Orthorhombic LuGd2Ru4Ge4 from first principles

The starting structure is that of Lu3Cu4Ge4 (Immm), with the Lu on one of its sites replaced by Gd, and Cu replaced by Ru.

Method
VASP relaxed the atoms and the lattice in PBE+U, with PBE PAW potentials (Ge_d, Ru_pv, Gd, Lu_3), a 520 eV cutoff, Gaussian smearing of 0.1 eV, U = 6 eV on Gd f and 7×7×7 k-points along the computed cell's own vectors. The spins are collinear and spin–orbit coupling is left out, so no moment has an orbital part. An atom's moment is the part within a sphere round it, so the atoms' moments needn't add up to the cell's. In a test, a search of spin orders like the one below ended with antiparallel spins for three in four known antiferromagnets, and with parallel ones for seven in eight ferromagnets.

Computing times, on virtual CPUs of a shared Intel Xeon server
Method | k-points | Work | Runs | Total CPU time
PBE+U (VASP) | 7×7×7 | 1 cell of 11 atoms, relaxed | 7 | 74 h
A total includes any relaxation, mostly from another method's geometry, and further runs for band edges, spin states, other properties or references, whose cells and meshes can differ.

The PBE+U formation energy is against the pure elements, each relaxed by the same method, and has no fitted corrections. In a test on known compounds, such values lay typically 0.05 eV per atom from measured enthalpies, and over 0.18 in one case of ten. It doesn't show whether the crystal is stable against other compounds.

Structure
The crystal is orthorhombic, Immm (No. 71), with a = 4.223 Å, b = 6.919 Å, c = 13.751 Å. These and the sites are of the conventional cell, and the computed one has 11 atoms.

Element | Site | Position | Spin moment in PBE+U (μB)
Ge | 4j | 0, 1/2, 0.2130 | 0.00
Ge | 4h | 1/2, 0.2022, 0 | −0.01
Ru | 8l | 0, 0.1953, 0.3243 | −0.06
Gd | 4i | 0, 0, 0.1271 | 6.94
Lu | 2d | 0, 1/2, 0 | −0.03

Results
Property | Method and value
Net spin moment of the 11-atom cell | PBE+U gives 14.35 μB
Formation energy | PBE+U gives −0.536 eV/atom
Volume | PBE+U gives 18.27 Å³ per atom

In PBE+U the state given has parallel spins, and no gap or one of under 0.1 eV. Its spins started with sizes of 7 μB on Gd. The crystal was first relaxed from a start with parallel spins, and two other patterns of signs were then tried at that geometry. The first state is the one given. The nearest other had antiparallel spins that cancel, and lay 10 meV per atom of Gd above it. An order that wasn't tried may lie lower. The relaxation kept the symmetry of the atoms and their starting spins. Any distortions of under 0.02 Å were then averaged out.